Computed properties of Ti2Pt2Ni2InAl (P-4m2)

This crystal was modelled from Ti2Pt2Cu2InAl (P-4m2) by replacing Cu by Ni.

How was it computed?
The geometry is from r2SCAN (500 eV cutoff) under symmetry constraints. Values from the hybrid HSE06, PBEsol and the machine-learned potential MACE-MPA-0 follow a separate relaxation.

Computing times, on virtual CPUs of a shared Intel Xeon server
Method | k-points | One run
r2SCAN | 8×8×6 | 2.9 min on 1 CPU
PBEsol | 8×8×6 | 94 s on 1 CPU
r2SCAN (second run) | 8×8×6 | 64 s on 1 CPU
HSE06 | 7×7×5 | 2.8 min on 4 CPUs
MACE-MPA-0 | n/a | under 1 s on 1 CPU
One run is the wall time to compute the 8-atom cell from scratch, at fixed geometry with those k-points, plus any analysis of its bands, orbitals and charges, which differs between methods.

The properties listed below are for a state with no moment on Ni. HSE06 tends to make a metal's bands too wide and its moments too large, so a GGA is often nearer to measurement. The density of states is a broadened average over interpolated bands, and can be 20% or more from the value at the Fermi level itself.

What does the calculation predict?
Property | Method and value
Formation energy (eV/atom) | r2SCAN gives −0.720, HSE06 gives −0.775, PBEsol gives −0.684, MACE-MPA-0 gives −0.691
Volume per atom (Å³) | r2SCAN gives 14.66, HSE06 gives 14.60, PBEsol gives 14.45, MACE-MPA-0 gives 14.92
Bulk modulus (GPa) | PBEsol gives 182, MACE-MPA-0 gives 163
Density of states at E_F (states/eV per atom) | r2SCAN gives 0.75, HSE06 gives 0.51, PBEsol gives 0.79
Shear modulus (GPa) | PBEsol gives 38, MACE-MPA-0 gives 46
Debye temperature from elasticity (K) | PBEsol gives 262, MACE-MPA-0 gives 286

It has no band gap in r2SCAN, and the states at the Fermi level are mainly Ti d and Ni d. It has none in HSE06 either.

What is known of its stability?
At 0 K, r2SCAN finds no imaginary vibration at the zone centre.

Where are the atoms?
The crystal is tetragonal (P-4m2). Its primitive cell in POSCAR format:
Ti2Pt2Ni2InAl
1.0
4.2463 0 0
0 4.2463 0
0 0 6.5043
Al Ti Ni In Pt
1 2 2 1 2
Direct
0 0 0.5
0 0 0
0.5 0.5 0.5
0 0.5 0.7222
0.5 0 0.2778
0.5 0.5 0
0 0.5 0.2705
0.5 0 0.7295